NbCo2Fe (P4/mmm)

This crystal was modelled from NbRu2Fe (P4/mmm) by replacing Ru by Co.

How was it computed?
We optimised the atoms and lattice with plane-wave PBEsol in VASP, keeping the symmetry. We then ran the hybrid HSE06 (our DFT code) and MS1 (VASP) on the result.

Computing times, on virtual CPUs of a shared AMD EPYC server
Method | k-points | One run
PBEsol (VASP) | 13×13×7 | not given
MS1 (VASP) | 13×13×7 | not given
r2SCAN (our DFT code) | 13×13×7 | 34 s on 1 CPU
HSE06 (our DFT code) | 11×11×6 | 52 s on 8 CPUs
One run is the wall time to compute the 4-atom cell from scratch, at fixed geometry with those k-points, plus any analysis of its bands, orbitals and charges, which differs between methods.

The anisotropy is the energy with the spins across an axis, as a mean over such directions, less that with them along it. Here that axis is the crystal's main axis of symmetry. It is the spin-orbit part alone, with no dipolar or shape energy, for a perfectly ordered crystal at 0 K, from the magnetic force theorem on a finer k-mesh than the one listed (in the first method, 23×23×10). In tests on 17 metals, PBEsol gave the measured sign for 16, but came within a factor of two for only 10. HSE06 tends to make a metal's bands too wide and its moments too large, so a GGA is often nearer to measurement. MS1 is a meta-GGA “made simple”, with one fitted parameter. Bulk NbCo2Fe was computed with parallel spins. At its relaxed geometry under PBEsol, the lower of two antiparallel starts ends about 30 meV per magnetic atom lower, so the moment, gap and stability given are not the ground state's.

What does the calculation predict?
Formation energy (eV/atom): PBEsol gives −0.042
Spin moment per atom (μB): PBEsol gives 1.26, HSE06 gives 1.65, MS1 gives 1.49
Volume per atom (Å³): PBEsol gives 12.30
Magnetocrystalline anisotropy (positive for an easy axis), in meV/atom: PBEsol gives −0.002

It has no band gap in PBEsol, and the states at the Fermi level are mainly Co d and Nb d. It has none in HSE06 either. The machine-learned potential SevenNet-0 has no result, as it relaxes the crystal to another structure.

What is known of its stability?
At 0 K, PBEsol finds no imaginary vibration at the zone centre.

Where are the atoms?
The crystal is tetragonal (P4/mmm). Its primitive cell in POSCAR format:
NbCo2Fe
1.0
2.7903 0 0
0 2.7903 0
0 0 6.3209
Fe Nb Co
1 1 2
Direct
0 0 0.5
0 0 0
0.5 0.5 0.2862
0.5 0.5 0.7138